Relaxed structures: NbWSi4

Films of NbWSi4 with (100) faces were cut to different thicknesses. Each has the bulk's composition, and bare surfaces. Indices refer to the conventional cell of the ordered crystal (Cmmm). On the tetragonal axes of the simpler crystal in which Nb and W aren't told apart, (100) is of the type {110}. The in-plane lattice was held at the bulk's, and all atoms relaxed.

The (100) surface of NbWSi4 (Cmmm), 4.6 Å film, relaxed in PBEsol (VASP):
12
Lattice="4.5668 0 0 0 7.9863 0 0 0 15.2831" pbc="T T F"
Nb 2.283 0 6.321
Si 0 1.43 6.385
Si 0 6.557 6.385
Si 2.283 2.762 6.619
Si 2.283 5.224 6.619
W 0 3.993 6.848
W 0 0 8.435
Si 2.283 1.231 8.665
Si 2.283 6.755 8.665
Si 0 2.563 8.898
Si 0 5.423 8.898
Nb 2.283 3.993 8.962

The (100) surface of NbWSi4 (Cmmm), 6.8 Å film, relaxed in PBEsol (VASP):
18
Lattice="4.5668 0 0 0 7.9863 0 0 0 17.5662" pbc="T T F"
Si 2.283 2.722 6.434
Si 2.283 5.264 6.434
Nb 2.283 0 6.49
Si 0 1.354 6.551
Si 0 6.632 6.551
W 0 3.993 6.668
W 0 0 8.783
Si 2.283 1.293 8.783
Si 0 2.667 8.783
Nb 2.283 3.993 8.783
Si 0 5.319 8.783
Si 2.283 6.693 8.783
W 0 3.993 10.898
Si 0 1.354 11.015
Si 0 6.632 11.015
Nb 2.283 0 11.076
Si 2.283 2.722 11.132
Si 2.283 5.264 11.132

The (100) surface of NbWSi4 (Cmmm), 9.1 Å film, relaxed in PBEsol (VASP):
24
Lattice="4.5668 0 0 0 7.9863 0 0 0 19.8493" pbc="T T F"
Nb 2.283 0 6.44
Si 0 1.349 6.531
Si 2.283 2.733 6.451
Si 2.283 5.253 6.451
Si 0 6.637 6.531
W 0 3.993 6.675
Si 2.283 1.313 8.724
Si 2.283 6.674 8.724
W 0 0 8.785
Si 0 2.662 8.798
Nb 2.283 3.993 8.793
Si 0 5.324 8.798
Nb 2.283 0 11.056
Si 0 1.331 11.052
Si 2.283 2.681 11.125
W 0 3.993 11.064
Si 2.283 5.306 11.125
Si 0 6.656 11.052
W 0 0 13.174
Si 0 2.644 13.318
Si 0 5.342 13.318
Si 2.283 1.26 13.398
Nb 2.283 3.993 13.409
Si 2.283 6.727 13.398
